Relaxed structures: AuPO4

In AuPO4, every P atom was replaced by As or Sb. Each began in the structure of AuPO4, and the atoms and the lattice relaxed within its symmetry.

AuPO4 (C2/c), relaxed in rVV10 (our DFT code) (doubtful: it relaxed to a cell whose proportions differ from the given one's by over 8%):
{"group": "C2/c", "cell": {"a": 7.949, "b": 5.405, "c": 7.933, "beta": 96.46}, "sites": [["Au", "4c", 0.25, 0.25, 0], ["O", "8f", 0.0205, 0.2415, 0.0894], ["O", "8f", 0.1662, 0.0768, 0.7811], ["P", "4e", 0, 0.0795, 0.25]]}

AuAsO4 (C2/c), relaxed in rVV10 (our DFT code) (doubtful: it relaxed to a cell whose proportions differ from the given one's by over 8%):
{"group": "C2/c", "cell": {"a": 8.275, "b": 5.52, "c": 8.065, "beta": 95.09}, "sites": [["As", "4e", 0, 0.0682, 0.25], ["Au", "4c", 0.25, 0.25, 0], ["O", "8f", 0.0217, 0.2458, 0.0746], ["O", "8f", 0.1778, 0.0999, 0.7772]]}

AuSbO4 (C2/c), relaxed in r2SCAN (our DFT code):
{"group": "C2/c", "cell": {"a": 8.677, "b": 7.053, "c": 6.515, "beta": 93.79}, "sites": [["Au", "4c", 0.25, 0.25, 0], ["O", "8f", 0.0272, 0.1837, 0.0291], ["O", "8f", 0.2172, 0.0677, 0.7689], ["Sb", "4e", 0, 0.0138, 0.75]]}

AuSbO4 (C2/c), relaxed in PBEsol (VASP):
{"group": "C2/c", "cell": {"a": 8.753, "b": 6.955, "c": 6.509, "beta": 93.43}, "sites": [["Au", "4c", 0.25, 0.25, 0], ["O", "8f", 0.0284, 0.1882, 0.028], ["O", "8f", 0.2179, 0.0678, 0.767], ["Sb", "4e", 0, 0.0154, 0.75]]}

AuSbO4 (C2/c), relaxed in rVV10 (our DFT code):
{"group": "C2/c", "cell": {"a": 8.919, "b": 6.875, "c": 6.668, "beta": 92.69}, "sites": [["Au", "4c", 0.25, 0.25, 0], ["O", "8f", 0.0268, 0.1935, 0.0292], ["O", "8f", 0.2159, 0.0689, 0.7639], ["Sb", "4e", 0, 0.0141, 0.75]]}

AuAsO4 (C2/c), held on the lattice of AuPO4, relaxed in rVV10 (our DFT code) (doubtful: it relaxed to a cell whose proportions differ from the given one's by over 8%):
{"group": "C2/c", "cell": {"a": 7.937, "b": 5.432, "c": 7.919, "beta": 96.63}, "sites": [["As", "4e", 0, 0.0812, 0.25], ["Au", "4c", 0.25, 0.25, 0], ["O", "8f", 0.0106, 0.2548, 0.0672], ["O", "8f", 0.1834, 0.0939, 0.7718]]}
